Relaxed structures: Ta5Ni4P4

One point defect at a time was put into Ta5Ni4P4: P vacancy; Ni vacancy; Ta vacancy (11-fold site). The perfect cell has 26 atoms. Its lattice was held, and the atoms relaxed.

Ta5Ni4P4 (P-1), relaxed in r2SCAN:
{"group": "P-1", "cell": {"a": 3.502, "b": 7.21, "c": 7.21, "alpha": 86.62, "beta": 75.94, "gamma": 75.94}, "sites": [["Ni", "2i", 0.1106, 0.4759, 0.3028], ["Ni", "2i", 0.4132, 0.6973, 0.4759], ["P", "2i", 0.0551, 0.2048, 0.6855], ["P", "2i", 0.2597, 0.6855, 0.7952], ["Ta", "1a", 0, 0, 0], ["Ta", "2i", 0.3051, 0.0634, 0.3261], ["Ta", "2i", 0.3687, 0.3261, 0.9367]]}

Ta5Ni4P4 (P-1), relaxed in PBEsol:
{"group": "P-1", "cell": {"a": 3.492, "b": 7.18, "c": 7.18, "alpha": 86.61, "beta": 75.93, "gamma": 75.93}, "sites": [["Ni", "2i", 0.1101, 0.3035, 0.476], ["Ni", "2i", 0.4138, 0.476, 0.6965], ["P", "2i", 0.0553, 0.6857, 0.2036], ["P", "2i", 0.2591, 0.7964, 0.6857], ["Ta", "1a", 0, 0, 0], ["Ta", "2i", 0.3049, 0.3262, 0.0639], ["Ta", "2i", 0.3688, 0.9361, 0.3262]]}

A neutral P vacancy in Ta5Ni4P4 (P-1), 26-atom cell, relaxed in r2SCAN:
25
Lattice="0 0 7.0044 -4.9455 -4.9455 -1.7511 4.9455 -4.9455 -1.7511" pbc="T T T"
Ta 1.334 -8.005 -1.807
Ni -0.877 -5.981 -1.75
P 2.376 -5.492 -1.758
Ni -1.129 -4.117 -0.075
P -0.528 -7.321 -0.015
Ta -2.991 -6.204 -0.02
Ni 1.101 -5.821 -0.006
Ta 3.003 -3.648 -0.01
P 0.552 -2.548 0
Ta 1.318 -7.992 1.795
Ni -0.825 -6.04 1.754
P 2.374 -5.491 1.76
Ta -4.94 -4.943 1.761
P -2.345 -4.396 1.752
Ni 0.867 -3.841 1.751
Ta -1.281 -1.937 1.751
P -0.537 -7.33 3.516
Ta -2.996 -6.217 3.52
Ni 1.065 -5.772 3.509
Ta 2.995 -3.629 3.513
P 0.543 -2.557 3.504
Ni -1.139 -4.118 3.58
Ta -4.93 -4.943 5.242
Ni 0.817 -3.852 5.255
Ta -1.335 -1.988 5.256

A neutral P vacancy in Ta5Ni4P4 (P-1), 26-atom cell, relaxed in PBEsol:
25
Lattice="0 0 6.9836 -4.9247 -4.9247 -1.7459 4.9247 -4.9247 -1.7459" pbc="T T T"
Ta 1.318 -7.962 -1.796
P 2.376 -5.472 -1.752
Ni -0.864 -5.956 -1.746
Ni -1.127 -4.1 -0.083
P -0.53 -7.296 -0.014
Ta -2.978 -6.18 -0.021
Ni 1.093 -5.79 -0.006
Ta 2.988 -3.634 -0.008
P 0.554 -2.535 0
Ni -0.82 -6.01 1.748
P -2.341 -4.373 1.746
Ni 0.85 -3.834 1.747
Ta -1.276 -1.93 1.745
Ta 1.307 -7.954 1.787
P 2.372 -5.473 1.754
Ta -4.918 -4.922 1.757
P -0.538 -7.306 3.505
Ta -2.982 -6.19 3.511
Ni 1.062 -5.747 3.499
Ta 2.981 -3.617 3.502
P 0.547 -2.54 3.493
Ni -1.134 -4.101 3.575
Ta -4.906 -4.922 5.225
Ni 0.814 -3.84 5.239
Ta -1.323 -1.981 5.24

A neutral Ni vacancy in Ta5Ni4P4 (P-1), 26-atom cell, relaxed in r2SCAN:
25
Lattice="0 0 7.0044 -4.9455 -4.9455 -1.7511 4.9455 -4.9455 -1.7511" pbc="T T T"
Ni -0.876 -6.063 -1.754
Ta 1.305 -7.945 -1.749
P 2.338 -5.433 -1.747
Ta -4.927 -4.95 -1.742
P 0.566 -2.617 -0.062
P -0.561 -7.33 0.002
Ta -3.025 -6.226 0.001
Ni 1.081 -5.796 -0.008
Ni -1.075 -4.094 0
Ta 2.997 -3.658 -0.024
Ta 1.304 -7.968 1.749
P 2.376 -5.492 1.748
P -2.378 -4.397 1.748
Ta -1.3 -1.922 1.736
Ni -0.858 -6.04 1.755
Ni 0.865 -3.832 1.752
P -0.54 -7.324 3.5
Ta -3.029 -6.253 3.502
Ni 1.092 -5.786 3.513
Ni -1.08 -4.086 3.501
Ta 3.004 -3.652 3.527
Ta -0.001 -0.002 3.491
P 0.563 -2.614 3.566
P -2.347 -4.387 5.256
Ta -1.291 -1.915 5.266

A neutral Ni vacancy in Ta5Ni4P4 (P-1), 26-atom cell, relaxed in PBEsol:
25
Lattice="0 0 6.9836 -4.9247 -4.9247 -1.7459 4.9247 -4.9247 -1.7459" pbc="T T T"
Ta 1.297 -7.909 -1.744
Ni -0.866 -6.032 -1.749
P 2.329 -5.411 -1.742
Ta -4.906 -4.932 -1.737
P 0.568 -2.607 -0.07
P -0.561 -7.306 0.002
Ta -3.013 -6.203 0.001
Ni 1.072 -5.765 -0.007
Ni -1.068 -4.083 -0.003
Ta 2.984 -3.643 -0.024
Ta 1.296 -7.931 1.744
Ni -0.851 -6.01 1.749
P 2.374 -5.471 1.743
P -2.374 -4.374 1.742
Ni 0.856 -3.819 1.747
Ta -1.29 -1.917 1.729
P -0.54 -7.3 3.49
Ta -3.011 -6.222 3.492
Ni 1.082 -5.753 3.5
Ni -1.072 -4.074 3.494
Ta 2.99 -3.638 3.516
Ta 0 -0.004 3.48
P 0.564 -2.603 3.563
P -2.348 -4.366 5.24
Ta -1.285 -1.909 5.252

A neutral Ta vacancy (11-fold site) in Ta5Ni4P4 (P-1), 26-atom cell, relaxed in r2SCAN:
25
Lattice="0 0 7.0044 -4.9455 -4.9455 -1.7511 4.9455 -4.9455 -1.7511" pbc="T T T"
P 2.427 -5.565 -1.799
Ta 1.287 -7.931 -1.742
Ni -0.841 -6.019 -1.746
P -0.528 -7.325 -0.011
Ta -2.996 -6.236 -0.017
Ni 1.099 -5.75 0.001
Ni -1.084 -4.102 0.011
Ta 2.992 -3.641 0.008
P 0.509 -2.548 -0.04
Ta 1.272 -7.942 1.744
Ni -0.868 -6.07 1.745
P -2.38 -4.384 1.749
P 2.418 -5.542 1.797
Ni 0.856 -3.834 1.752
Ta -1.29 -1.915 1.754
P -0.547 -7.34 3.513
Ta -3.004 -6.236 3.521
Ni 1.067 -5.774 3.5
Ni -1.091 -4.111 3.493
Ta 3.014 -3.667 3.499
P 0.518 -2.542 3.536
Ta -0.004 -0.022 3.525
Ni 0.87 -3.891 5.244
P -2.378 -4.347 5.257
Ta -0.022 -0.029 6.984

A neutral Ta vacancy (11-fold site) in Ta5Ni4P4 (P-1), 26-atom cell, relaxed in PBEsol:
25
Lattice="0 0 6.9836 -4.9247 -4.9247 -1.7459 4.9247 -4.9247 -1.7459" pbc="T T T"
P 2.423 -5.55 -1.799
Ta 1.279 -7.9 -1.74
Ni -0.833 -5.993 -1.741
P -0.53 -7.3 -0.011
Ta -2.984 -6.205 -0.016
Ni 1.095 -5.725 0.002
Ni -1.075 -4.088 0.011
Ta 2.978 -3.631 0.008
P 0.508 -2.532 -0.042
Ta 1.267 -7.907 1.74
Ni -0.859 -6.039 1.74
P -2.377 -4.361 1.744
Ni 0.849 -3.818 1.747
Ta -1.279 -1.909 1.749
P 2.415 -5.525 1.795
P -0.548 -7.317 3.502
Ta -2.987 -6.206 3.51
Ni 1.055 -5.742 3.488
Ni -1.082 -4.096 3.483
Ta 2.996 -3.649 3.488
P 0.516 -2.525 3.529
Ta -0.006 -0.022 3.523
P -2.37 -4.325 5.242
Ni 0.862 -3.879 5.23
Ta -0.021 -0.03 6.957
